Orthorhombic Zr4NbN5 from first principles

Zr4NbN5 was modelled from Ti4NbN5 (Immm; itself made from TiN by substitution) by replacing Ti by Zr.

How was it computed?
The geometry is from PBEsol (VASP, 520 eV cutoff) under symmetry constraints. Values from the machine-learned potential PET-OMat-S follow a separate relaxation.

Computing times, on virtual CPUs of a shared server
Method | k-points | One run
PBEsol (VASP) | 10×10×10 | 2.7 min on 6 CPUs
r2SCAN+rVV10 (VASP) | 10×10×10 | 5.8 min on 8 CPUs
PET-OMat-S | n/a | under 1 s on 1 CPU
One run is the wall time to compute the 10-atom cell from scratch, at fixed geometry with those k-points, plus any analysis of its bands, orbitals and charges, which differs between methods.

The density of states is a broadened average over interpolated bands, and can be 20% or more from the value at the Fermi level itself.

Where are the atoms?
{"space_group": "Immm (No. 71)", "abc_angstrom": [3.191, 4.526, 15.966], "angles": [90, 90, 90], "sites": [["N", "4j", 0, 0.5, 0.1999], ["N", "4j", 0.5, 0, 0.0981], ["N", "2d", 0, 0.5, 0], ["Zr", "4i", 0, 0, 0.199], ["Zr", "4i", 0, 0, 0.402], ["Nb", "2a", 0, 0, 0]]}

What is known of its stability?
At 0 K, PET-OMat-S finds it unstable, with imaginary vibration in a supercell of 80 atoms (down to 98i cm⁻¹).

What does the calculation predict?
Method | Formation energy (eV/atom) | Volume per atom (Å³) | Bulk modulus (GPa) | Density of states at E_F (states/eV per atom)
PBEsol | −1.815 | 11.53 | n/a | 0.37
PET-OMat-S | −1.641 | 11.90 | 249 | n/a

It has no band gap in PBEsol, and the states at the Fermi level are mainly Zr d and Nb d.